Relaxed structures: MgZnLa2Sn2

In MgZnLa2Sn2, every Sn atom was replaced by Al, Ge or In. Each began in the structure of MgZnLa2Sn2, and the atoms and the lattice relaxed within its symmetry.

MgZnLa2Sn2 (Immm), relaxed in PBEsol (our DFT code):
{"group": "Immm", "cell": {"a": 4.452, "b": 4.498, "c": 15.909}, "sites": [["La", "4i", 0, 0, 0.1621], ["Mg", "2b", 0, 0.5, 0.5], ["Sn", "4i", 0, 0, 0.3723], ["Zn", "2d", 0, 0.5, 0]]}

MgZnLa2Sn2 (Immm), relaxed in SOGGA (VASP):
{"group": "Immm", "cell": {"a": 4.425, "b": 4.491, "c": 15.836}, "sites": [["La", "4i", 0, 0, 0.1626], ["Mg", "2b", 0, 0.5, 0.5], ["Sn", "4i", 0, 0, 0.373], ["Zn", "2d", 0, 0.5, 0]]}

MgZnLa2Al2 (Immm), relaxed in PBEsol (our DFT code):
{"group": "Immm", "cell": {"a": 4.16, "b": 4.483, "c": 15.464}, "sites": [["Al", "4i", 0, 0, 0.3909], ["La", "4i", 0, 0, 0.1733], ["Mg", "2b", 0, 0.5, 0.5], ["Zn", "2d", 0, 0.5, 0]]}

MgZnLa2Al2 (Immm), relaxed in SOGGA (VASP):
{"group": "Immm", "cell": {"a": 4.15, "b": 4.473, "c": 15.41}, "sites": [["Al", "4i", 0, 0, 0.3909], ["La", "4i", 0, 0, 0.1737], ["Mg", "2b", 0, 0.5, 0.5], ["Zn", "2d", 0, 0.5, 0]]}

MgZnLa2Al2 (Immm), relaxed in r2SCAN+SOC (our DFT code):
{"group": "Immm", "cell": {"a": 4.219, "b": 4.529, "c": 15.698}, "sites": [["Al", "4i", 0, 0, 0.3929], ["La", "4i", 0, 0, 0.1705], ["Mg", "2b", 0, 0.5, 0.5], ["Zn", "2d", 0, 0.5, 0]]}

MgZnLa2Al2 (Immm), relaxed in HSE06 (our DFT code):
{"group": "Immm", "cell": {"a": 4.249, "b": 4.512, "c": 15.894}, "sites": [["Al", "4i", 0, 0, 0.3907], ["La", "4i", 0, 0, 0.1679], ["Mg", "2b", 0, 0.5, 0.5], ["Zn", "2d", 0, 0.5, 0]]}

MgZnLa2Ge2 (Immm), relaxed in PBEsol (our DFT code):
{"group": "Immm", "cell": {"a": 4.238, "b": 4.257, "c": 15.473}, "sites": [["Ge", "4i", 0, 0, 0.3747], ["La", "4i", 0, 0, 0.1654], ["Mg", "2b", 0, 0.5, 0.5], ["Zn", "2d", 0, 0.5, 0]]}

MgZnLa2Ge2 (Immm), relaxed in SOGGA (VASP):
{"group": "Immm", "cell": {"a": 4.212, "b": 4.25, "c": 15.395}, "sites": [["Ge", "4i", 0, 0, 0.3754], ["La", "4i", 0, 0, 0.1659], ["Mg", "2b", 0, 0.5, 0.5], ["Zn", "2d", 0, 0.5, 0]]}

MgZnLa2Ge2 (Immm), relaxed in r2SCAN+SOC (our DFT code):
{"group": "Immm", "cell": {"a": 4.287, "b": 4.305, "c": 15.749}, "sites": [["Ge", "4i", 0, 0, 0.3742], ["La", "4i", 0, 0, 0.1636], ["Mg", "2d", 0, 0.5, 0], ["Zn", "2b", 0, 0.5, 0.5]]}

MgZnLa2Ge2 (Immm), relaxed in HSE06 (our DFT code):
{"group": "Immm", "cell": {"a": 4.304, "b": 4.315, "c": 15.713}, "sites": [["Ge", "4i", 0, 0, 0.3731], ["La", "4i", 0, 0, 0.1636], ["Mg", "2d", 0, 0.5, 0], ["Zn", "2b", 0, 0.5, 0.5]]}

MgZnLa2In2 (Immm), relaxed in PBEsol (our DFT code):
{"group": "Immm", "cell": {"a": 4.335, "b": 4.59, "c": 15.968}, "sites": [["In", "4i", 0, 0, 0.3835], ["La", "4i", 0, 0, 0.169], ["Mg", "2b", 0, 0.5, 0.5], ["Zn", "2d", 0, 0.5, 0]]}

MgZnLa2In2 (Immm), relaxed in SOGGA (VASP):
{"group": "Immm", "cell": {"a": 4.318, "b": 4.579, "c": 15.905}, "sites": [["In", "4i", 0, 0, 0.3839], ["La", "4i", 0, 0, 0.1696], ["Mg", "2b", 0, 0.5, 0.5], ["Zn", "2d", 0, 0.5, 0]]}

MgZnLa2In2 (Immm), relaxed in r2SCAN+SOC (our DFT code):
{"group": "Immm", "cell": {"a": 4.409, "b": 4.639, "c": 16.207}, "sites": [["In", "4i", 0, 0, 0.3839], ["La", "4i", 0, 0, 0.1659], ["Mg", "2b", 0, 0.5, 0.5], ["Zn", "2d", 0, 0.5, 0]]}

MgZnLa2In2 (Immm), relaxed in HSE06 (our DFT code):
{"group": "Immm", "cell": {"a": 4.435, "b": 4.646, "c": 16.249}, "sites": [["In", "4i", 0, 0, 0.383], ["La", "4i", 0, 0, 0.1658], ["Mg", "2b", 0, 0.5, 0.5], ["Zn", "2d", 0, 0.5, 0]]}

MgZnLa2Ge2 (Immm), held on the lattice of MgZnLa2Sn2, relaxed in r2SCAN (our DFT code):
{"group": "Immm", "cell": {"a": 4.518, "b": 4.542, "c": 16.171}, "sites": [["Ge", "4i", 0, 0, 0.3695], ["La", "4i", 0, 0, 0.1613], ["Mg", "2b", 0, 0.5, 0.5], ["Zn", "2d", 0, 0.5, 0]]}

MgZnLa2Ge2 (Immm), held on the lattice of MgZnLa2Sn2, relaxed in PBEsol (our DFT code):
{"group": "Immm", "cell": {"a": 4.453, "b": 4.497, "c": 15.909}, "sites": [["Ge", "4i", 0, 0, 0.3698], ["La", "4i", 0, 0, 0.1624], ["Mg", "2b", 0, 0.5, 0.5], ["Zn", "2d", 0, 0.5, 0]]}

MgZnLa2Ge2 (Immm), held on the lattice of MgZnLa2Sn2, relaxed in SOGGA (VASP):
{"group": "Immm", "cell": {"a": 4.426, "b": 4.491, "c": 15.835}, "sites": [["Ge", "4i", 0, 0, 0.371], ["La", "4i", 0, 0, 0.1627], ["Mg", "2b", 0, 0.5, 0.5], ["Zn", "2d", 0, 0.5, 0]]}

MgZnLa2Ge2 (Immm), held on the lattice of MgZnLa2Sn2, relaxed in r2SCAN+SOC (our DFT code):
{"group": "Immm", "cell": {"a": 4.519, "b": 4.536, "c": 16.181}, "sites": [["Ge", "4i", 0, 0, 0.3695], ["La", "4i", 0, 0, 0.1613], ["Mg", "2b", 0, 0.5, 0.5], ["Zn", "2d", 0, 0.5, 0]]}

MgZnLa2Ge2 (Immm), held on the lattice of MgZnLa2Sn2, relaxed in HSE06 (our DFT code):
{"group": "Immm", "cell": {"a": 4.515, "b": 4.543, "c": 16.142}, "sites": [["Ge", "4i", 0, 0, 0.3691], ["La", "4i", 0, 0, 0.1618], ["Mg", "2b", 0, 0.5, 0.5], ["Zn", "2d", 0, 0.5, 0]]}
